Relaxed structures: Ca3LaPd4

In Ca3LaPd4, every La atom was replaced by Ce or Nd. Each began in the structure of Ca3LaPd4, and the atoms and the lattice relaxed within its symmetry.

Ca3LaPd4 (P4/mmm), relaxed in SOGGA (VASP):
{"group": "P4/mmm", "cell": {"a": 3.524, "c": 13.84}, "sites": [["Ca", "1a", 0, 0, 0], ["Ca", "2g", 0, 0, 0.2438], ["La", "1b", 0, 0, 0.5], ["Pd", "2h", 0.5, 0.5, 0.1225], ["Pd", "2h", 0.5, 0.5, 0.3746]]}

Ca3LaPd4 (P4/mmm), relaxed in r2SCAN (our DFT code):
{"group": "P4/mmm", "cell": {"a": 3.575, "c": 14.012}, "sites": [["Ca", "1a", 0, 0, 0], ["Ca", "2g", 0, 0, 0.2429], ["La", "1b", 0, 0, 0.5], ["Pd", "2h", 0.5, 0.5, 0.1224], ["Pd", "2h", 0.5, 0.5, 0.3718]]}

Ca3CePd4 (P4/mmm), spin-polarized, relaxed in SOGGA (VASP):
{"group": "P4/mmm", "cell": {"a": 3.469, "c": 14.007}, "sites": [["Ca", "1a", 0, 0, 0], ["Ca", "2g", 0, 0, 0.2459], ["Ce", "1b", 0, 0, 0.5], ["Pd", "2h", 0.5, 0.5, 0.123], ["Pd", "2h", 0.5, 0.5, 0.3836]]}

Ca3CePd4 (P4/mmm), spin-polarized, relaxed in r2SCAN (VASP):
{"group": "P4/mmm", "cell": {"a": 3.546, "c": 14.053}, "sites": [["Ca", "1a", 0, 0, 0], ["Ca", "2g", 0, 0, 0.2448], ["Ce", "1b", 0, 0, 0.5], ["Pd", "2h", 0.5, 0.5, 0.123], ["Pd", "2h", 0.5, 0.5, 0.3792]]}

Ca3NdPd4 (P4/mmm), spin-polarized, relaxed in r2SCAN (VASP):
{"group": "P4/mmm", "cell": {"a": 3.547, "c": 14.056}, "sites": [["Ca", "1a", 0, 0, 0], ["Ca", "2g", 0, 0, 0.2455], ["Nd", "1b", 0, 0, 0.5], ["Pd", "2h", 0.5, 0.5, 0.1232], ["Pd", "2h", 0.5, 0.5, 0.3767]]}
